Crystal record: Cd2HgSe2S (Cm)

Cd2HgSe2S was built from Cd2HgSe2Te (Cm; itself made from CdSe by substitution) by replacing Te by S.

How was it computed?
Our DFT code relaxed the cell in r2SCAN, with our DFT code's soft PAW datasets, plane waves to 500 eV, Gaussian smearing of 0.02 eV. That geometry also served for the hybrid HSE06 (VASP). A copy was also relaxed with PBEsol (our DFT code).

Computing times, on virtual CPUs of a shared AMD EPYC server
Method | k-points | One run
r2SCAN (our DFT code) | 6×6×3 | 2.5 min on 2 CPUs
PBEsol (our DFT code) | 6×6×3 | 2.1 min on 1 CPU
revTPSS (VASP) | 6×6×3 | not given
HSE06 (VASP) | 4×4×2 | not given
r2SCANh+SOC (our DFT code) | 4×4×2 | 6.7 min on 16 CPUs
One run is the wall time to compute the 12-atom cell from scratch, at fixed geometry with those k-points, plus any analysis of its bands, orbitals and charges, which differs between methods. Semilocal runs correct the energies, forces and stresses of r2SCANh+SOC (our DFT code) for a coarse k-mesh, and a single run's time leaves them out.

Spin-orbit coupling is left out of the properties listed below, though the crystal holds Hg. The formation energy's elemental references include the S8 molecule.

What does the calculation predict?
Property | Method and value
Band gap (eV) | r2SCAN gives 0.53, HSE06 gives 1.04, PBEsol gives 0.08
Formation energy (eV/atom) | r2SCAN gives −0.597, PBEsol gives −0.456
Volume per atom (Å³) | r2SCAN gives 27.89, PBEsol gives 27.18
Bulk modulus (GPa) | PBEsol gives 54

In r2SCAN the gap is direct.

What is known of its stability?
At 0 K, r2SCAN finds no imaginary vibration at the zone centre.

Where are the atoms?
The crystal is monoclinic (Cm). Its primitive cell in POSCAR format:
Cd2HgSe2S
1.0
0 -4.2939 0
-7.924 2.1469 0.0022
2.7001 0 -9.8386
Se Cd S Hg
4 4 2 2
Direct
0.2614 0.5228 0.4038
0.9877 0.9755 0.3474
0.9342 0.8685 0.7387
0.3166 0.6333 0.0129
0.3885 0.777 0.2794
0.0621 0.1242 0.6126
0.4468 0.8936 0.8941
0.7172 0.4343 0.9401
0.6509 0.3018 0.6833
0.5968 0.1936 0.0653
0.7755 0.5511 0.5641
0.1105 0.221 0.21